Orthorhombic GeSnSTe from first principles

This crystal was built from PbSnSTe (Amm2; itself made from PbS by substitution) by replacing Pb by Ge.

Method
Structure relaxed by rev-vdW-DF2 in the program VASP.

Computing times, on virtual CPUs of a shared server
Method | k-points | One run
rev-vdW-DF2 (VASP) | 8×8×8 | 2.5 min on 2 CPUs
MS2 (VASP) | 8×8×8 | 4 min on 1 CPU
One run is the wall time to compute the 4-atom cell from scratch, at fixed geometry with those k-points, plus any analysis of its bands, orbitals and charges, which differs between methods.

The formation energy's elemental references include the S8 molecule.

Structure
The crystal is orthorhombic (Amm2). Its primitive cell in POSCAR format:
GeSnSTe
1.0
4.2101 0 0
0 2.0857 5.904
0 -2.0857 5.904
S Sn Te Ge
1 1 1 1
Direct
0 0.6502 0.6502
0.5 0.1226 0.1226
0.5 0.3758 0.3758
0 0.8515 0.8515

Sn has 4 S at 2.98 and 1 Te at 2.99 Å; Ge has 1 S at 2.38 and 4 Te at 2.98 Å.

Properties
Method | Formation energy (eV/atom) | Volume per atom (Å³)
rev-vdW-DF2 | −0.310 | 25.92

It has no band gap in rev-vdW-DF2.